Crystal record: BiAlAsSb (R3m)

The starting structure is that of GeSb (Fm-3m), with half of the Sb replaced by Bi and Ge replaced by equal parts of Al and As in one ordered arrangement.

PBEsol: plane-wave DFT, gave the structure
MACE-MPA-0: machine-learned potential, relaxed for itself

Computing times, on virtual CPUs of a shared Intel Xeon (Granite Rapids) server
Method | k-points | One run
PBEsol | 10×10×10 | 1.8 min on 1 CPU
r2SCAN+SOC | 10×10×10 | 8.6 min on 1 CPU
MACE-MPA-0 | n/a | under 1 s on 1 CPU
One run is the wall time to compute the 4-atom cell from scratch, at fixed geometry with those k-points, plus any analysis of its bands, orbitals and charges, which differs between methods.

A machine-learned potential finds that this structure, once disturbed, distorts and gains at least 51 meV per atom. The density of states is a broadened average over interpolated bands, and can be 20% or more from the value at the Fermi level itself. The Fermi velocity is from interpolated bands, which at times puts it 10 to 20% too low.

The crystal is trigonal (R3m). Its primitive cell in fractional coordinates:
a, b, c = 4.076, 4.076, 7.277 Å; α, β, γ = 90°, 106.26°, 120°
Al 0.9868 0.4934 0.4802
As 0.0045 0.0022 0.0067
Sb 0.5075 0.7537 0.2612
Bi 0.5013 0.2506 0.7519

Property | PBEsol | MACE-MPA-0
Formation energy (eV/atom) | 0.110 | 0.122
Volume per atom (Å³) | 24.76 | 25.89
Density of states at E_F (states/eV per atom) | 0.52 | n/a
Mean Fermi velocity (10⁵ m/s) | 9.7 | n/a

It has no band gap in PBEsol.

At 0 K, MACE-MPA-0 finds it unstable against strain. In PBEsol it is unstable against its elements.